Relaxed structures: Mo2SSe3

In Mo2SSe3, every Mo atom was replaced by Nb, Sn or Re. Each began in the structure of Mo2SSe3, and the atoms and the lattice relaxed within its symmetry.

Re2SSe3 (P-3m1), unstable to distortion according to a learned potential, relaxed in PBE+D3(BJ) (VASP):
{"group": "P-3m1", "cell": {"a": 3.171, "c": 25.305}, "sites": [["Re", "2d", "1/3", "2/3", 0.1267], ["Re", "2d", "1/3", "2/3", 0.6164], ["S", "2d", "1/3", "2/3", 0.4426], ["Se", "2d", "1/3", "2/3", 0.3116], ["Se", "2d", "1/3", "2/3", 0.8041], ["Se", "2d", "1/3", "2/3", 0.9426]]}

Nb2SSe3 (P-3m1), held on the lattice of Mo2SSe3, relaxed in PBE+D3(BJ) (VASP):
{"group": "P-3m1", "cell": {"a": 3.244, "c": 25.142}, "sites": [["Nb", "2d", "1/3", "2/3", 0.1274], ["Nb", "2d", "1/3", "2/3", 0.6165], ["S", "2d", "1/3", "2/3", 0.4455], ["Se", "2d", "1/3", "2/3", 0.3132], ["Se", "2d", "1/3", "2/3", 0.8028], ["Se", "2d", "1/3", "2/3", 0.9423]]}
